Relaxed structures from a DFT study of interstitial Mo in Ga2O3 (R-3c)

They can include metastable forms and reference structures, such as a clean host or a free molecule. Learned potentials proposed many of the starting structures, and made any amorphous part.

A periodic cell (Ga76MoO114, charge +5, atomic moments summing to 0.9 μB), relaxed in r2SCAN:
191
Lattice="7.4783 10.0743 4.4812 12.4638 -1.4392 -4.4812 -4.9855 11.5135 -4.4812" pbc="T T T"
O 8.241 8.48 -7.85
O 5.741 10.258 -7.818
O 8.308 11.576 -7.833
Ga 7.471 9.976 -7.039
Ga 7.481 12.912 -6.702
Ga 7.471 7.182 -6.415
Ga 10.036 11.436 -6.404
Ga 4.913 11.47 -6.385
O 9.225 4.454 -5.579
O 6.496 5.763 -5.589
O 11.461 5.799 -5.595
O 4.232 7.07 -5.589
O 9.208 7.077 -5.602
O 1.725 8.778 -5.594
O 6.72 8.806 -5.599
O 11.693 8.78 -5.61
O 3.995 10.055 -5.58
O 8.947 10.088 -5.607
O 1.754 11.389 -5.608
O 11.723 11.391 -5.595
O 6.703 11.551 -5.573
O 9.101 13.005 -5.613
O 4.272 13.106 -5.605
O 6.657 14.343 -5.57
O 11.39 14.382 -5.587
O 9.116 15.739 -5.623
Ga 12.439 4.362 -4.967
Ga 7.469 4.32 -4.78
Ga 9.973 8.636 -4.771
Ga -0.01 8.651 -4.78
Ga 12.478 12.947 -4.758
Ga 2.488 12.951 -4.77
Ga 4.982 8.629 -4.749
Ga 9.998 17.374 -4.693
Ga 12.449 1.409 -4.64
Ga 7.492 12.935 -4.288
Ga 4.993 5.765 -4.175
Ga 9.944 5.784 -4.217
Ga -2.496 10.057 -4.203
Ga 2.488 10.08 -4.168
Ga 12.459 10.092 -4.198
Ga 12.48 18.718 -4.172
Ga 7.495 10.014 -4.142
Ga 4.919 14.396 -4.121
Ga 10.055 14.395 -4.073
O 8.197 3.006 -3.376
O 5.967 4.328 -3.357
O 11.011 4.269 -3.364
O 3.248 5.635 -3.353
O 13.19 5.672 -3.366
O 5.749 7.336 -3.356
O -1.514 8.636 -3.367
O 3.48 8.646 -3.351
O 8.476 8.601 -3.353
O 13.455 8.674 -3.373
O 0.748 9.948 -3.366
O 10.726 9.925 -3.365
O 5.751 9.974 -3.37
O -1.775 11.647 -3.36
O 13.21 11.649 -3.356
O 3.254 11.655 -3.375
O 0.975 12.943 -3.363
O 10.936 12.911 -3.363
O -1.741 14.185 -3.369
O 3.206 14.268 -3.356
O 13.181 14.272 -3.37
O 5.759 15.941 -3.379
O 10.719 16.004 -3.369
O 15.691 15.959 -3.358
O 8.444 17.291 -3.387
O 8.502 0.032 -3.348
O 10.876 1.428 -3.339
O 13.261 2.869 -3.318
O 8.25 5.608 -3.341
O 0.75 7.33 -3.341
O 10.731 7.304 -3.345
O 8.322 14.306 -3.29
O 13.442 17.289 -3.338
O 10.739 18.61 -3.333
O 8.222 11.568 -3.239
O 5.929 13.008 -3.239
Ga 15.099 2.815 -2.613
Ga 5.002 2.878 -2.55
Ga 9.851 2.891 -2.555
Ga -2.515 7.211 -2.564
Ga 2.496 7.214 -2.554
Ga 12.459 7.326 -2.552
Ga 7.478 7.176 -2.519
Ga 0.009 11.508 -2.547
Ga 4.955 11.498 -2.499
Ga 9.999 11.473 -2.487
Ga 14.941 11.507 -2.543
Ga 2.455 15.833 -2.51
Ga 7.48 15.867 -2.501
Ga 12.469 15.85 -2.515
Ga 9.968 20.166 -2.512
Ga 2.529 4.317 -1.979
Mo 12.512 4.403 -1.995
Ga 14.951 8.636 -1.953
Ga -0.003 8.665 -1.966
Ga 17.4 12.966 -1.981
Ga 4.998 0 -1.947
Ga 7.456 4.327 -1.94
Ga 4.987 8.622 -1.935
Ga 9.954 8.617 -1.925
Ga 2.476 12.95 -1.937
Ga 12.476 12.957 -1.934
Ga -0.009 17.286 -1.924
Ga 4.968 17.269 -1.918
Ga 9.974 17.294 -1.895
Ga 7.469 12.937 -1.672
O 1.555 2.834 -1.199
O -0.748 4.231 -1.226
O 11.641 5.836 -1.164
O 4.262 1.568 -1.13
O 6.51 2.879 -1.121
O 4.226 4.179 -1.095
O 9.25 4.157 -1.129
O 1.737 5.854 -1.089
O 6.724 5.877 -1.102
O 16.665 5.879 -1.105
O 3.998 7.179 -1.118
O 8.984 7.181 -1.104
O 13.934 7.188 -1.126
O 1.724 8.493 -1.112
O 6.721 8.486 -1.12
O 11.707 8.491 -1.104
O 16.667 8.47 -1.107
O 4.222 10.19 -1.119
O 9.229 10.186 -1.1
O 14.21 10.201 -1.114
O 1.503 11.509 -1.128
O 6.478 11.481 -1.069
O 11.488 11.515 -1.117
O 16.495 11.522 -1.093
O 4.205 12.812 -1.112
O 9.234 12.826 -1.078
O 14.209 12.824 -1.128
O 1.723 14.526 -1.114
O 6.712 14.545 -1.086
O 11.706 14.532 -1.136
O 3.985 15.833 -1.122
O 8.988 15.855 -1.115
O 1.71 17.137 -1.106
O 6.715 17.15 -1.124
O 4.219 18.844 -1.125
O 6.486 20.16 -1.124
Ga 2.553 1.412 -0.346
Ga 4.991 5.746 -0.29
Ga 7.487 10.03 -0.294
Ga 17.397 10.027 -0.331
Ga 2.483 10.079 -0.307
Ga 12.471 10.09 -0.293
Ga 4.941 14.394 -0.306
Ga 9.992 14.422 -0.298
Ga 2.481 18.7 -0.295
Ga 9.908 5.752 -0.235
Ga 5.017 2.863 0.275
Ga 2.523 7.218 0.255
Ga 7.457 7.187 0.311
Ga 4.958 11.479 0.31
Ga 10.004 11.504 0.316
Ga 14.939 11.51 0.274
Ga 2.468 15.834 0.309
Ga 7.46 15.867 0.302
Ga 12.467 7.26 0.352
O 8.445 5.742 1.134
O 3.433 5.775 1.147
O 10.73 7.048 1.111
O 5.719 7.051 1.131
O 3.229 8.763 1.128
O 8.23 8.75 1.133
O 13.241 8.793 1.128
O 5.957 10.046 1.12
O 10.96 10.062 1.13
O 3.243 11.377 1.136
O 8.242 11.36 1.089
O 13.222 11.384 1.113
O 5.711 13.086 1.078
O 10.743 13.091 1.118
O 3.455 14.393 1.127
O 8.466 14.415 1.093
O 5.724 15.714 1.121
O 5.691 4.441 1.152
Ga 7.469 12.948 1.696
Ga 4.969 8.624 1.945
Ga 9.97 8.628 1.945
Ga 7.464 10.037 2.511
O 6.637 11.619 3.256
O 6.478 8.632 3.383
O 9.182 9.961 3.381

A periodic cell (Ga32MoO48, charge +6), relaxed in r2SCAN:
81
Lattice="-4.9855 -8.6352 0 -9.971 0 0 -4.9855 -2.8784 -8.9624" pbc="T T T"
Ga -12.434 -10.034 -8.788
Ga -7.488 -4.249 -8.666
Ga -15.033 -8.57 -8.605
Ga -9.916 -8.614 -8.601
Ga -12.454 -4.175 -8.555
O -9.006 -10.08 -7.885
O -16.766 -8.714 -7.904
O -14.195 -7.025 -7.886
O -9.278 -6.961 -7.944
O -11.507 -5.675 -7.872
O -6.509 -5.679 -7.864
O -14.215 -4.414 -7.879
O -9.228 -4.323 -7.878
O -11.626 -8.674 -7.769
O -11.682 -2.628 -7.844
O -14 -9.931 -7.743
O -6.752 -2.753 -7.697
Ga -7.532 -7.124 -7.256
Ga -12.473 -7.112 -7.014
Ga -4.966 -2.852 -7
Ga -9.981 -2.794 -6.993
Ga -17.452 -10.028 -6.442
Ga -14.936 -5.71 -6.435
Ga -10.032 -5.673 -6.445
Ga -12.458 -10.006 -6.194
O -8.328 -8.45 -5.746
O -15.915 -7.184 -5.708
O -8.24 -5.794 -5.748
O -15.733 -10.119 -5.563
O -13.2 -8.42 -5.563
O -10.931 -7.112 -5.584
O -13.223 -5.828 -5.608
O -5.718 -4.163 -5.563
O -10.717 -4.111 -5.597
O -13.447 -2.821 -5.607
O -10.72 -10.182 -5.53
O -8.491 -2.808 -5.541
Ga -7.481 -4.269 -4.976
Ga -14.941 -8.568 -4.801
Ga -9.988 -8.583 -4.805
Ga -12.458 -4.252 -4.803
Ga -7.502 -7.158 -4.658
Ga -12.467 -7.112 -4.23
Ga -9.993 -2.806 -4.2
Ga -4.932 -2.803 -4.205
O -11.409 -8.486 -3.368
O -6.628 -8.523 -3.376
O -6.69 -5.685 -3.353
O -11.794 -5.556 -3.361
O -8.951 -4.316 -3.353
O -11.691 -2.99 -3.36
O -14.205 -7.351 -3.348
O -9.052 -7.146 -3.345
O -4.027 -4.22 -3.33
O -6.766 -2.968 -3.346
O -9.204 -1.279 -3.312
O -4.237 -1.2 -3.328
Ga -10.12 -5.697 -2.585
Ga -4.859 -5.743 -2.646
Ga -2.495 -1.476 -2.586
Ga -7.441 -1.207 -2.602
Ga -7.442 -7.185 -2.258
Mo -7.495 -4.139 -1.98
Ga -14.9 -8.645 -1.903
Ga -10.011 -8.608 -1.9
Ga -12.496 -4.242 -1.933
O -8.242 -5.681 -1.173
O -5.87 -4.328 -1.2
O -6.042 -1.403 -1.151
O -13.186 -8.754 -1.111
O -8.237 -8.514 -1.094
O -5.866 -7.073 -1.129
O -10.679 -6.975 -1.14
O -13.539 -5.706 -1.135
O -10.717 -4.415 -1.135
O -8.292 -2.835 -1.107
O -3.271 -2.641 -1.128
O -10.997 -1.372 -1.139
Ga -12.464 -7.133 -0.326
Ga -4.982 -2.726 -0.258
Ga -10.088 -2.824 -0.239

A periodic cell (Ga76MoO114, charge +6), relaxed in r2SCAN:
191
Lattice="7.4783 10.0743 4.4812 12.4638 -1.4392 -4.4812 -4.9855 11.5135 -4.4812" pbc="T T T"
O 8.242 8.475 -7.843
O 5.74 10.265 -7.813
O 8.312 11.565 -7.847
Ga 7.471 9.97 -7.043
Ga 7.509 12.9 -6.726
Ga 7.475 7.182 -6.408
Ga 10.04 11.433 -6.409
Ga 4.921 11.481 -6.383
O 6.723 14.417 -5.653
O 9.226 4.454 -5.575
O 6.495 5.766 -5.585
O 11.467 5.798 -5.585
O 4.23 7.074 -5.587
O 9.217 7.078 -5.59
O 1.726 8.781 -5.592
O 6.725 8.811 -5.594
O 11.693 8.776 -5.603
O 4.001 10.064 -5.58
O 8.946 10.094 -5.602
O 1.756 11.392 -5.605
O 11.721 11.395 -5.593
O 6.71 11.58 -5.574
O 9.092 13.007 -5.614
O 4.291 13.127 -5.596
O 11.366 14.391 -5.583
O 9.088 15.78 -5.64
Ga 7.465 4.321 -4.779
Ga 9.975 8.643 -4.771
Ga -0.006 8.653 -4.775
Ga 2.481 12.951 -4.768
Ga 12.467 12.955 -4.754
Ga 12.442 1.406 -4.653
Ga 4.983 8.632 -4.75
Ga 9.994 17.382 -4.689
Ga 7.519 12.904 -4.287
Ga 4.992 5.767 -4.173
Ga 9.941 5.784 -4.22
Ga -2.497 10.056 -4.199
Ga 2.491 10.084 -4.165
Ga 12.458 10.107 -4.211
Ga 12.478 18.72 -4.165
Ga 7.502 9.996 -4.131
Ga 4.879 14.397 -4.084
Ga 10.058 14.397 -4.059
O 8.188 3.008 -3.373
O 5.965 4.33 -3.354
O 11.001 4.271 -3.356
O 3.246 5.633 -3.356
O 5.75 7.34 -3.356
O -1.513 8.634 -3.363
O 13.469 8.694 -3.388
O 0.751 9.945 -3.362
O 10.735 9.905 -3.356
O 5.755 9.977 -3.373
O -1.775 11.644 -3.359
O 3.257 11.664 -3.38
O 13.206 11.653 -3.355
O 0.97 12.942 -3.363
O 10.929 12.904 -3.36
O -1.749 14.183 -3.366
O 13.17 14.275 -3.366
O 5.739 15.935 -3.368
O 10.71 16.011 -3.367
O 8.433 17.294 -3.388
O 8.507 0.045 -3.343
O 10.887 1.442 -3.329
O 13.262 2.888 -3.323
O 8.252 5.606 -3.334
O 13.182 5.595 -3.343
O 0.75 7.328 -3.339
O 10.76 7.265 -3.303
O 8.493 8.584 -3.348
O 3.48 8.65 -3.349
O 5.937 13.02 -3.268
O 3.178 14.275 -3.343
O 8.311 14.312 -3.316
O 15.688 15.959 -3.35
O 13.44 17.295 -3.33
O 10.73 18.616 -3.337
O 8.227 11.55 -3.226
Ga 15.093 2.819 -2.625
Ga 9.837 2.892 -2.56
Ga -2.516 7.209 -2.565
Ga 2.499 7.213 -2.566
Ga 12.483 7.385 -2.568
Ga 0.009 11.507 -2.554
Ga 5 2.878 -2.55
Ga 7.474 7.168 -2.515
Ga 4.959 11.503 -2.507
Ga 10.005 11.458 -2.481
Ga 14.936 11.506 -2.545
Ga 2.432 15.837 -2.488
Ga 7.473 15.864 -2.496
Ga 12.466 15.856 -2.511
Ga 9.98 20.176 -2.503
Ga 2.53 4.313 -1.982
Mo 12.468 4.446 -1.978
Ga 14.958 8.641 -1.955
Ga -0.004 8.664 -1.966
Ga 17.389 12.965 -1.984
Ga 4.996 0.003 -1.939
Ga 7.449 4.326 -1.939
Ga 4.989 8.624 -1.938
Ga 9.951 8.603 -1.911
Ga 2.468 12.953 -1.933
Ga 12.472 12.958 -1.929
Ga -0.022 17.292 -1.918
Ga 4.961 17.272 -1.877
Ga 9.973 17.296 -1.888
Ga 7.472 12.937 -1.664
O 1.551 2.836 -1.2
O -0.759 4.224 -1.234
O 4.257 1.569 -1.129
O 6.508 2.879 -1.117
O 4.223 4.177 -1.092
O 9.248 4.16 -1.112
O 11.645 5.714 -1.077
O 1.742 5.855 -1.092
O 6.724 5.876 -1.095
O 16.657 5.885 -1.101
O 4.003 7.175 -1.125
O 8.983 7.171 -1.091
O 13.903 7.177 -1.147
O 1.719 8.484 -1.097
O 6.724 8.487 -1.121
O 11.706 8.455 -1.088
O 16.659 8.469 -1.102
O 4.223 10.192 -1.125
O 9.233 10.177 -1.094
O 14.204 10.195 -1.114
O 1.501 11.508 -1.133
O 6.475 11.483 -1.077
O 11.487 11.508 -1.116
O 16.489 11.522 -1.09
O 4.207 12.816 -1.124
O 9.236 12.825 -1.08
O 14.207 12.823 -1.127
O 1.713 14.528 -1.106
O 6.709 14.545 -1.092
O 11.703 14.534 -1.137
O 3.977 15.832 -1.112
O 8.983 15.853 -1.12
O 1.695 17.139 -1.093
O 6.715 17.15 -1.121
O 4.212 18.848 -1.114
O 6.485 20.156 -1.125
Ga -0.023 5.784 -0.525
Ga 2.548 1.413 -0.349
Ga 4.991 5.739 -0.289
Ga 7.486 10.033 -0.294
Ga 17.389 10.026 -0.333
Ga 2.489 10.081 -0.318
Ga 12.47 10.09 -0.286
Ga 4.938 14.393 -0.304
Ga 9.991 14.422 -0.298
Ga 2.471 18.703 -0.288
Ga 9.83 5.749 -0.168
Ga 2.546 7.214 0.235
Ga 5.011 2.862 0.277
Ga 7.429 7.202 0.32
Ga 4.956 11.479 0.305
Ga 10.003 11.502 0.321
Ga 14.933 11.512 0.274
Ga 2.46 15.834 0.322
Ga 7.459 15.866 0.303
Ga 12.468 7.281 0.406
O 3.427 5.781 1.149
O 10.719 7.039 1.119
O 5.702 7.054 1.135
O 3.218 8.761 1.13
O 8.224 8.751 1.136
O 13.252 8.806 1.136
O 5.953 10.045 1.117
O 10.961 10.054 1.128
O 3.243 11.379 1.134
O 8.239 11.359 1.088
O 13.219 11.385 1.116
O 5.706 13.087 1.072
O 10.742 13.089 1.118
O 3.451 14.392 1.129
O 8.463 14.416 1.093
O 5.723 15.714 1.123
O 5.676 4.442 1.16
O 8.412 5.756 1.168
Ga 7.464 12.948 1.685
Ga 4.962 8.629 1.95
Ga 9.96 8.632 1.952
Ga 7.458 10.037 2.512
O 6.627 11.617 3.254
O 6.47 8.635 3.388
O 9.18 9.96 3.38

A periodic cell (Ga32MoO48, charge +3, atomic moments summing to 2.8 μB), relaxed in r2SCAN:
81
Lattice="-4.9855 -8.6352 0 -9.971 0 0 -4.9855 -2.8784 -8.9624" pbc="T T T"
Ga -14.945 -8.611 -8.681
Ga -9.97 -8.636 -8.677
Ga -7.493 -4.293 -8.676
O -13.949 -10.015 -7.866
O -16.693 -8.759 -7.863
O -11.684 -8.792 -7.864
O -9.226 -7.044 -7.861
O -11.576 -5.763 -7.912
O -6.489 -5.735 -7.861
O -14.173 -4.342 -7.911
O -11.647 -2.797 -7.905
O -6.775 -2.729 -7.861
O -8.959 -10.081 -7.842
O -14.203 -7.011 -7.84
O -9.251 -4.448 -7.839
Ga -12.472 -7.291 -7.067
Ga -9.873 -2.81 -7.07
Ga -5.079 -2.804 -7.068
Ga -7.479 -7.182 -7.046
Mo -12.465 -4.303 -6.746
Ga -12.466 -10.058 -6.444
Ga -17.442 -9.95 -6.424
Ga -15.058 -5.794 -6.421
Ga -9.878 -5.802 -6.421
O -15.712 -10.229 -5.65
O -10.718 -10.198 -5.628
O -13.221 -8.481 -5.627
O -8.259 -8.449 -5.626
O -15.967 -7.225 -5.623
O -10.984 -7.162 -5.649
O -8.184 -5.876 -5.626
O -13.282 -5.808 -5.584
O -10.76 -4.266 -5.577
O -5.708 -4.157 -5.649
O -8.471 -2.87 -5.629
O -13.354 -2.844 -5.579
Ga -14.971 -8.628 -4.81
Ga -9.972 -8.607 -4.813
Ga -7.465 -4.31 -4.812
Ga -12.46 -4.301 -4.301
Ga -12.472 -7.196 -4.203
Ga -7.48 -7.18 -4.182
Ga -9.951 -2.862 -4.205
Ga -4.993 -2.848 -4.203
O -11.454 -8.616 -3.441
O -6.499 -8.63 -3.389
O -14.208 -7.286 -3.408
O -9.223 -7.305 -3.39
O -6.715 -5.604 -3.39
O -9.005 -4.322 -3.411
O -6.731 -3.019 -3.439
O -9.235 -1.271 -3.438
O -4.206 -1.297 -3.408
O -11.738 -5.677 -3.257
O -4.045 -4.245 -3.259
O -11.633 -2.982 -3.259
Ga -7.478 -1.424 -2.821
Ga -9.948 -5.751 -2.533
Ga -5.005 -5.756 -2.532
Ga -2.498 -1.402 -2.53
Ga -14.981 -8.612 -1.995
Ga -9.953 -8.607 -1.997
Ga -7.475 -4.327 -1.996
Ga -12.465 -4.304 -1.707
O -13.191 -8.689 -1.269
O -8.311 -2.747 -1.268
O -5.926 -1.484 -1.268
O -8.244 -8.758 -1.137
O -10.72 -7.078 -1.119
O -5.735 -7.058 -1.138
O -13.474 -5.749 -1.087
O -8.46 -5.733 -1.138
O -10.709 -4.456 -1.089
O -5.765 -4.431 -1.119
O -3.241 -2.709 -1.087
O -10.939 -1.406 -1.116
Ga -12.456 -7.17 -0.323
Ga -7.479 -7.182 -0.343
Ga -9.993 -2.864 -0.321
Ga -4.978 -2.88 -0.322
Ga -7.481 -1.431 -0.227

A periodic cell (Ga32MoO48, charge +6), relaxed in HSE06:
81
Lattice="-4.9855 -8.6352 0 -9.971 0 0 -4.9855 -2.8784 -8.9624" pbc="T T T"
Ga -12.433 -10.039 -8.78
Ga -7.484 -4.247 -8.668
Ga -15.041 -8.57 -8.6
Ga -9.913 -8.617 -8.594
Ga -12.452 -4.169 -8.544
O -9.008 -10.08 -7.881
O -16.77 -8.709 -7.903
O -14.2 -7.027 -7.884
O -9.277 -6.964 -7.949
O -11.507 -5.67 -7.868
O -6.515 -5.681 -7.864
O -14.212 -4.415 -7.877
O -9.222 -4.319 -7.878
O -11.626 -8.67 -7.778
O -11.682 -2.626 -7.837
O -14.004 -9.93 -7.747
O -6.748 -2.755 -7.696
Ga -7.535 -7.12 -7.267
Ga -12.475 -7.113 -7.021
Ga -4.964 -2.854 -7.001
Ga -9.978 -2.793 -6.994
Ga -17.45 -10.027 -6.435
Ga -14.935 -5.71 -6.43
Ga -10.034 -5.674 -6.442
Ga -12.458 -10.006 -6.182
O -8.328 -8.453 -5.742
O -15.912 -7.18 -5.7
O -8.241 -5.792 -5.748
O -15.731 -10.115 -5.56
O -13.199 -8.424 -5.565
O -10.928 -7.116 -5.588
O -13.221 -5.829 -5.612
O -5.724 -4.166 -5.564
O -10.715 -4.111 -5.599
O -13.447 -2.823 -5.607
O -10.724 -10.183 -5.526
O -8.487 -2.806 -5.542
Ga -7.485 -4.267 -4.981
Ga -14.937 -8.566 -4.804
Ga -9.989 -8.59 -4.808
Ga -12.454 -4.254 -4.809
Ga -7.504 -7.157 -4.662
Ga -12.462 -7.111 -4.234
Ga -9.992 -2.803 -4.196
Ga -4.93 -2.807 -4.203
O -11.411 -8.491 -3.37
O -6.631 -8.521 -3.373
O -14.202 -7.351 -3.354
O -11.788 -5.557 -3.367
O -8.945 -4.314 -3.35
O -11.692 -2.989 -3.365
O -9.047 -7.144 -3.341
O -6.687 -5.684 -3.341
O -4.025 -4.226 -3.335
O -6.769 -2.977 -3.338
O -9.201 -1.278 -3.31
O -4.237 -1.203 -3.329
Ga -4.856 -5.748 -2.658
Ga -10.118 -5.696 -2.588
Ga -2.495 -1.477 -2.595
Ga -7.441 -1.205 -2.599
Ga -7.439 -7.186 -2.259
Mo -7.492 -4.142 -1.98
Ga -14.901 -8.649 -1.9
Ga -10.01 -8.607 -1.898
Ga -12.498 -4.243 -1.937
O -8.235 -5.671 -1.187
O -5.886 -4.312 -1.204
O -13.189 -8.754 -1.108
O -8.238 -8.506 -1.096
O -5.871 -7.08 -1.131
O -10.683 -6.974 -1.139
O -13.547 -5.706 -1.137
O -10.724 -4.416 -1.134
O -8.292 -2.856 -1.11
O -3.271 -2.64 -1.132
O -10.997 -1.373 -1.138
O -6.041 -1.396 -1.145
Ga -12.467 -7.133 -0.325
Ga -4.978 -2.715 -0.253
Ga -10.095 -2.828 -0.236

A periodic cell (Ga32MoO48, charge +5, net moment 1 μB), relaxed in HSE06:
81
Lattice="-4.9855 -8.6352 0 -9.971 0 0 -4.9855 -2.8784 -8.9624" pbc="T T T"
Ga -12.455 -10.017 -8.779
Ga -7.464 -4.252 -8.668
Ga -14.993 -8.572 -8.641
Ga -9.917 -8.611 -8.597
Ga -12.458 -4.198 -8.592
O -9.002 -10.069 -7.877
O -16.736 -8.714 -7.912
O -14.182 -7.019 -7.89
O -9.256 -6.97 -7.935
O -11.494 -5.677 -7.86
O -6.485 -5.691 -7.891
O -14.206 -4.401 -7.871
O -9.204 -4.329 -7.864
O -11.619 -8.672 -7.759
O -11.693 -2.649 -7.839
O -14.01 -9.944 -7.72
O -6.744 -2.746 -7.709
Ga -7.502 -7.127 -7.273
Ga -12.468 -7.11 -7.018
Ga -9.989 -2.804 -6.995
Ga -4.962 -2.847 -6.999
Ga -14.933 -5.707 -6.454
Ga -17.452 -10.032 -6.444
Ga -10.017 -5.678 -6.433
Ga -12.461 -10.007 -6.18
O -8.323 -8.455 -5.741
O -15.908 -7.181 -5.704
O -8.224 -5.786 -5.739
O -15.745 -10.12 -5.564
O -13.198 -8.419 -5.566
O -10.923 -7.115 -5.577
O -13.223 -5.83 -5.61
O -5.731 -4.17 -5.567
O -10.718 -4.117 -5.595
O -13.453 -2.819 -5.599
O -10.718 -10.176 -5.545
O -8.494 -2.804 -5.54
Ga -7.485 -4.25 -4.951
Ga -14.936 -8.575 -4.806
Ga -9.989 -8.591 -4.797
Ga -12.465 -4.256 -4.809
Ga -7.499 -7.162 -4.656
Ga -12.461 -7.122 -4.218
Ga -9.996 -2.806 -4.189
Ga -4.957 -2.801 -4.19
O -11.437 -8.521 -3.362
O -6.652 -8.499 -3.363
O -14.21 -7.333 -3.361
O -9.067 -7.152 -3.357
O -11.782 -5.558 -3.367
O -8.941 -4.314 -3.357
O -11.702 -2.983 -3.363
O -6.761 -2.9 -3.359
O -6.7 -5.695 -3.329
O -4.031 -4.227 -3.336
O -9.246 -1.241 -3.346
O -4.238 -1.203 -3.331
Ga -10.105 -5.693 -2.576
Ga -4.859 -5.746 -2.64
Ga -2.499 -1.465 -2.584
Ga -7.485 -1.263 -2.566
Ga -7.485 -7.171 -2.234
Mo -7.448 -4.179 -2.002
Ga -14.911 -8.632 -1.906
Ga -10.033 -8.619 -1.903
Ga -12.493 -4.242 -1.938
O -5.864 -4.346 -1.177
O -8.306 -2.731 -1.193
O -13.198 -8.721 -1.116
O -8.251 -8.533 -1.097
O -5.872 -7.075 -1.132
O -10.7 -6.99 -1.149
O -13.536 -5.702 -1.133
O -8.31 -5.745 -1.102
O -10.722 -4.415 -1.147
O -3.27 -2.648 -1.131
O -10.999 -1.367 -1.145
O -6.02 -1.397 -1.116
Ga -12.459 -7.133 -0.321
Ga -10.022 -2.825 -0.288
Ga -4.971 -2.722 -0.241

A periodic cell (Ga32MoO48, charge +4, net moment 2 μB), relaxed in HSE06:
81
Lattice="-4.9855 -8.6352 0 -9.971 0 0 -4.9855 -2.8784 -8.9624" pbc="T T T"
Ga -12.465 -10.016 -8.775
Ga -14.975 -8.581 -8.657
Ga -7.479 -4.261 -8.672
Ga -9.955 -8.566 -8.641
Ga -12.46 -4.216 -8.614
O -9.019 -10.034 -7.889
O -16.716 -8.718 -7.906
O -14.181 -7.02 -7.886
O -9.237 -6.967 -7.905
O -11.496 -5.689 -7.864
O -6.483 -5.692 -7.897
O -14.207 -4.389 -7.862
O -9.22 -4.341 -7.882
O -11.705 -2.658 -7.843
O -14.021 -9.958 -7.708
O -11.638 -8.685 -7.723
O -6.75 -2.754 -7.719
Ga -7.488 -7.134 -7.267
Ga -12.47 -7.106 -7.009
Ga -9.996 -2.817 -7.002
Ga -4.966 -2.825 -7.008
Ga -17.454 -10.023 -6.451
Ga -14.936 -5.692 -6.454
Ga -10.005 -5.677 -6.454
Ga -12.466 -9.991 -6.182
O -8.313 -8.444 -5.731
O -15.91 -7.17 -5.704
O -8.217 -5.758 -5.728
O -10.716 -10.164 -5.558
O -15.754 -10.114 -5.56
O -10.925 -7.105 -5.573
O -13.226 -5.827 -5.611
O -5.733 -4.162 -5.574
O -10.726 -4.116 -5.609
O -13.454 -2.807 -5.607
O -8.502 -2.793 -5.553
O -13.211 -8.411 -5.548
Ga -7.482 -4.217 -4.911
Ga -14.95 -8.566 -4.791
Ga -9.989 -8.581 -4.8
Ga -12.47 -4.251 -4.814
Ga -7.5 -7.132 -4.649
Ga -12.475 -7.116 -4.199
Ga -9.995 -2.804 -4.195
Ga -4.962 -2.797 -4.187
O -11.444 -8.527 -3.366
O -6.651 -8.498 -3.367
O -9.07 -7.163 -3.361
O -11.764 -5.556 -3.372
O -8.969 -4.308 -3.369
O -4.01 -4.227 -3.361
O -11.698 -2.977 -3.368
O -6.739 -2.894 -3.4
O -14.228 -7.298 -3.346
O -6.721 -5.7 -3.319
O -9.246 -1.233 -3.348
O -4.233 -1.202 -3.339
Ga -10.087 -5.696 -2.574
Ga -4.881 -5.694 -2.587
Ga -2.498 -1.462 -2.579
Ga -7.478 -1.294 -2.572
Ga -7.487 -7.18 -2.224
Mo -7.486 -4.187 -1.987
Ga -14.902 -8.625 -1.904
Ga -10.038 -8.629 -1.905
Ga -12.474 -4.251 -1.948
O -10.71 -7.005 -1.154
O -8.299 -2.692 -1.161
O -13.192 -8.717 -1.122
O -8.254 -8.569 -1.108
O -5.878 -7.101 -1.125
O -8.337 -5.828 -1.064
O -13.484 -5.707 -1.137
O -10.708 -4.416 -1.146
O -5.746 -4.42 -1.128
O -3.255 -2.661 -1.137
O -10.992 -1.368 -1.149
O -6.013 -1.412 -1.127
Ga -12.464 -7.133 -0.318
Ga -10.014 -2.82 -0.291
Ga -4.982 -2.789 -0.293
